Relaxed structures: TiAl2

In TiAl2, one Al atom in 24 (site 3 of 3) was replaced by Co or Cu. All runs used one cell of 36 atoms, in which the atoms and the lattice relaxed.

TiAl2 (Cmmm), relaxed in r2SCAN+rVV10:
{"group": "Cmmm", "cell": {"a": 3.911, "b": 12.074, "c": 3.975}, "sites": [["Al", "2a", 0, 0, 0], ["Al", "2c", 0, 0.5, 0.5], ["Al", "4j", 0, 0.1726, 0.5], ["Ti", "4i", 0, 0.3437, 0]]}

TiAl2 (Cmmm), relaxed in HISS:
{"group": "Cmmm", "cell": {"a": 3.892, "b": 11.987, "c": 3.994}, "sites": [["Al", "2a", 0, 0, 0], ["Al", "2c", 0, 0.5, 0.5], ["Al", "4j", 0, 0.1728, 0.5], ["Ti", "4i", 0, 0.3428, 0]]}

Co substituting for Al (site 3 of 3) in TiAl2 (Cmmm), 1 in 24, relaxed in r2SCAN:
{"group": "Amm2", "cell": {"a": 7.972, "b": 11.677, "c": 12.017}, "sites": [["Al", "2a", 0, 0, 0.1616], ["Al", "2a", 0, 0, 0.8329], ["Al", "2b", 0.5, 0, 0.1617], ["Al", "2b", 0.5, 0, 0.5061], ["Al", "2b", 0.5, 0, 0.8318], ["Al", "4c", 0.2401, 0, 0.3404], ["Al", "4d", 0, 0.1591, 0.6522], ["Al", "4d", 0, 0.1606, 0.3398], ["Al", "4d", 0, 0.1657, 0.0053], ["Al", "4e", 0.5, 0.1646, 0.3339], ["Al", "4e", 0.5, 0.1664, 0.0051], ["Al", "4e", 0.5, 0.1671, 0.6615], ["Al", "8f", 0.247, 0.1669, 0.8324], ["Co", "2a", 0, 0, 0.4955], ["Ti", "4c", 0.2506, 0, 0.6743], ["Ti", "4c", 0.2514, 0, 0.99], ["Ti", "8f", 0.2475, 0.1664, 0.1767], ["Ti", "8f", 0.251, 0.1675, 0.4922]]}

Co substituting for Al (site 3 of 3) in TiAl2 (Cmmm), 1 in 24, relaxed in PBEsol:
{"group": "Amm2", "cell": {"a": 7.937, "b": 11.641, "c": 11.984}, "sites": [["Al", "2a", 0, 0, 0.1615], ["Al", "2a", 0, 0, 0.8328], ["Al", "2b", 0.5, 0, 0.1615], ["Al", "2b", 0.5, 0, 0.5065], ["Al", "2b", 0.5, 0, 0.8316], ["Al", "4c", 0.2401, 0, 0.3408], ["Al", "4d", 0, 0.1587, 0.6514], ["Al", "4d", 0, 0.1608, 0.3402], ["Al", "4d", 0, 0.1656, 0.0056], ["Al", "4e", 0.5, 0.1645, 0.3338], ["Al", "4e", 0.5, 0.1662, 0.0053], ["Al", "4e", 0.5, 0.1673, 0.6613], ["Al", "8f", 0.2469, 0.167, 0.8323], ["Co", "2a", 0, 0, 0.4961], ["Ti", "4c", 0.2501, 0, 0.674], ["Ti", "4c", 0.2515, 0, 0.9898], ["Ti", "8f", 0.2471, 0.1663, 0.1769], ["Ti", "8f", 0.2515, 0.1677, 0.4922]]}

Co substituting for Al (site 3 of 3) in TiAl2 (Cmmm), 1 in 24, relaxed in r2SCAN+rVV10:
{"group": "Amm2", "cell": {"a": 7.958, "b": 11.658, "c": 11.998}, "sites": [["Al", "2a", 0, 0, 0.1616], ["Al", "2a", 0, 0, 0.833], ["Al", "2b", 0.5, 0, 0.1617], ["Al", "2b", 0.5, 0, 0.5061], ["Al", "2b", 0.5, 0, 0.8318], ["Al", "4c", 0.2402, 0, 0.3403], ["Al", "4d", 0, 0.1592, 0.6524], ["Al", "4d", 0, 0.1607, 0.3397], ["Al", "4d", 0, 0.1657, 0.0053], ["Al", "4e", 0.5, 0.1646, 0.3339], ["Al", "4e", 0.5, 0.1665, 0.005], ["Al", "4e", 0.5, 0.1671, 0.6616], ["Al", "8f", 0.247, 0.1669, 0.8324], ["Co", "2a", 0, 0, 0.4956], ["Ti", "4c", 0.2505, 0, 0.6742], ["Ti", "4c", 0.2515, 0, 0.99], ["Ti", "8f", 0.2474, 0.1664, 0.1767], ["Ti", "8f", 0.2509, 0.1674, 0.4923]]}

Co substituting for Al (site 3 of 3) in TiAl2 (Cmmm), 1 in 24, relaxed in HSE06:
{"group": "Amm2", "cell": {"a": 8.009, "b": 11.639, "c": 11.979}, "sites": [["Al", "2a", 0, 0, 0.1612], ["Al", "2a", 0, 0, 0.8327], ["Al", "2b", 0.5, 0, 0.1613], ["Al", "2b", 0.5, 0, 0.5069], ["Al", "2b", 0.5, 0, 0.8317], ["Al", "4c", 0.2393, 0, 0.3421], ["Al", "4d", 0, 0.1562, 0.6487], ["Al", "4d", 0, 0.16, 0.3418], ["Al", "4d", 0, 0.1656, 0.0059], ["Al", "4e", 0.5, 0.1645, 0.3339], ["Al", "4e", 0.5, 0.1661, 0.0057], ["Al", "4e", 0.5, 0.1677, 0.6613], ["Al", "8f", 0.2463, 0.1668, 0.832], ["Co", "2a", 0, 0, 0.4934], ["Ti", "4c", 0.252, 0, 0.9907], ["Ti", "4c", 0.2529, 0, 0.6742], ["Ti", "8f", 0.2471, 0.1663, 0.176], ["Ti", "8f", 0.253, 0.1689, 0.4931]]}

Co substituting for Al (site 3 of 3) in TiAl2 (Cmmm), 1 in 24, relaxed in HISS:
{"group": "Amm2", "cell": {"a": 8.015, "b": 11.581, "c": 11.92}, "sites": [["Al", "2a", 0, 0, 0.1612], ["Al", "2a", 0, 0, 0.8326], ["Al", "2b", 0.5, 0, 0.1613], ["Al", "2b", 0.5, 0, 0.507], ["Al", "2b", 0.5, 0, 0.8321], ["Al", "4c", 0.2397, 0, 0.3418], ["Al", "4d", 0, 0.1551, 0.6481], ["Al", "4d", 0, 0.1594, 0.3423], ["Al", "4d", 0, 0.1658, 0.0057], ["Al", "4e", 0.5, 0.1648, 0.3339], ["Al", "4e", 0.5, 0.1663, 0.0055], ["Al", "4e", 0.5, 0.168, 0.6618], ["Al", "8f", 0.2459, 0.1668, 0.832], ["Co", "2a", 0, 0, 0.4925], ["Ti", "4c", 0.2517, 0, 0.9911], ["Ti", "4c", 0.2539, 0, 0.6742], ["Ti", "8f", 0.247, 0.1663, 0.1755], ["Ti", "8f", 0.2533, 0.1686, 0.4936]]}

Cu substituting for Al (site 3 of 3) in TiAl2 (Cmmm), 1 in 24, relaxed in r2SCAN:
{"group": "Amm2", "cell": {"a": 7.982, "b": 11.721, "c": 12.014}, "sites": [["Al", "2a", 0, 0, 0.162], ["Al", "2a", 0, 0, 0.8323], ["Al", "2b", 0.5, 0, 0.1622], ["Al", "2b", 0.5, 0, 0.5055], ["Al", "2b", 0.5, 0, 0.8321], ["Al", "4c", 0.2438, 0, 0.3389], ["Al", "4d", 0, 0.1626, 0.6557], ["Al", "4d", 0, 0.1647, 0.3372], ["Al", "4d", 0, 0.166, 0.0052], ["Al", "4e", 0.5, 0.1652, 0.006], ["Al", "4e", 0.5, 0.166, 0.3334], ["Al", "4e", 0.5, 0.1676, 0.6607], ["Al", "8f", 0.2487, 0.1663, 0.8323], ["Cu", "2a", 0, 0, 0.4998], ["Ti", "4c", 0.2506, 0, 0.6746], ["Ti", "4c", 0.2508, 0, 0.9899], ["Ti", "8f", 0.2482, 0.1661, 0.1773], ["Ti", "8f", 0.2532, 0.1695, 0.4911]]}

Cu substituting for Al (site 3 of 3) in TiAl2 (Cmmm), 1 in 24, relaxed in PBEsol:
{"group": "Amm2", "cell": {"a": 7.943, "b": 11.685, "c": 11.986}, "sites": [["Al", "2a", 0, 0, 0.1618], ["Al", "2a", 0, 0, 0.8322], ["Al", "2b", 0.5, 0, 0.162], ["Al", "2b", 0.5, 0, 0.5057], ["Al", "2b", 0.5, 0, 0.8321], ["Al", "4c", 0.2436, 0, 0.3391], ["Al", "4d", 0, 0.162, 0.6549], ["Al", "4d", 0, 0.1648, 0.3375], ["Al", "4d", 0, 0.166, 0.0056], ["Al", "4e", 0.5, 0.1651, 0.0061], ["Al", "4e", 0.5, 0.1659, 0.3332], ["Al", "4e", 0.5, 0.1678, 0.6606], ["Al", "8f", 0.2486, 0.1663, 0.8323], ["Cu", "2a", 0, 0, 0.5002], ["Ti", "4c", 0.2507, 0, 0.9898], ["Ti", "4c", 0.2508, 0, 0.6745], ["Ti", "8f", 0.2479, 0.1661, 0.1775], ["Ti", "8f", 0.2534, 0.1695, 0.491]]}

Cu substituting for Al (site 3 of 3) in TiAl2 (Cmmm), 1 in 24, relaxed in r2SCAN+rVV10:
{"group": "Amm2", "cell": {"a": 7.968, "b": 11.702, "c": 11.994}, "sites": [["Al", "2a", 0, 0, 0.162], ["Al", "2a", 0, 0, 0.8323], ["Al", "2b", 0.5, 0, 0.1622], ["Al", "2b", 0.5, 0, 0.5055], ["Al", "2b", 0.5, 0, 0.832], ["Al", "4c", 0.2438, 0, 0.3389], ["Al", "4d", 0, 0.1626, 0.6557], ["Al", "4d", 0, 0.1647, 0.3372], ["Al", "4d", 0, 0.166, 0.0052], ["Al", "4e", 0.5, 0.1652, 0.0059], ["Al", "4e", 0.5, 0.166, 0.3334], ["Al", "4e", 0.5, 0.1676, 0.6608], ["Al", "8f", 0.2487, 0.1663, 0.8323], ["Cu", "2a", 0, 0, 0.4998], ["Ti", "4c", 0.2506, 0, 0.6744], ["Ti", "4c", 0.2508, 0, 0.99], ["Ti", "8f", 0.2482, 0.1661, 0.1773], ["Ti", "8f", 0.2532, 0.1695, 0.4912]]}

Cu substituting for Al (site 3 of 3) in TiAl2 (Cmmm), 1 in 24, relaxed in HSE06:
{"group": "Amm2", "cell": {"a": 8.023, "b": 11.689, "c": 11.98}, "sites": [["Al", "2a", 0, 0, 0.1616], ["Al", "2a", 0, 0, 0.8323], ["Al", "2b", 0.5, 0, 0.1617], ["Al", "2b", 0.5, 0, 0.5065], ["Al", "2b", 0.5, 0, 0.832], ["Al", "4c", 0.2441, 0, 0.3391], ["Al", "4d", 0, 0.1623, 0.6549], ["Al", "4d", 0, 0.1651, 0.3371], ["Al", "4d", 0, 0.1659, 0.0056], ["Al", "4e", 0.5, 0.165, 0.0063], ["Al", "4e", 0.5, 0.166, 0.3334], ["Al", "4e", 0.5, 0.1677, 0.6603], ["Al", "8f", 0.2487, 0.1664, 0.8323], ["Cu", "2a", 0, 0, 0.5], ["Ti", "4c", 0.2511, 0, 0.9907], ["Ti", "4c", 0.2514, 0, 0.6743], ["Ti", "8f", 0.2483, 0.1659, 0.1764], ["Ti", "8f", 0.254, 0.1699, 0.4919]]}

Cu substituting for Al (site 3 of 3) in TiAl2 (Cmmm), 1 in 24, relaxed in HISS:
{"group": "Amm2", "cell": {"a": 8.035, "b": 11.64, "c": 11.907}, "sites": [["Al", "2a", 0, 0, 0.1618], ["Al", "2a", 0, 0, 0.8322], ["Al", "2b", 0.5, 0, 0.1619], ["Al", "2b", 0.5, 0, 0.5063], ["Al", "2b", 0.5, 0, 0.8322], ["Al", "4c", 0.2444, 0, 0.3391], ["Al", "4d", 0, 0.1621, 0.6548], ["Al", "4d", 0, 0.1649, 0.3373], ["Al", "4d", 0, 0.1661, 0.0054], ["Al", "4e", 0.5, 0.165, 0.0061], ["Al", "4e", 0.5, 0.1661, 0.3333], ["Al", "4e", 0.5, 0.1678, 0.6607], ["Al", "8f", 0.2486, 0.1664, 0.8323], ["Cu", "2a", 0, 0, 0.4997], ["Ti", "4c", 0.2507, 0, 0.9912], ["Ti", "4c", 0.2515, 0, 0.6738], ["Ti", "8f", 0.2479, 0.1658, 0.1759], ["Ti", "8f", 0.2543, 0.1697, 0.4924]]}
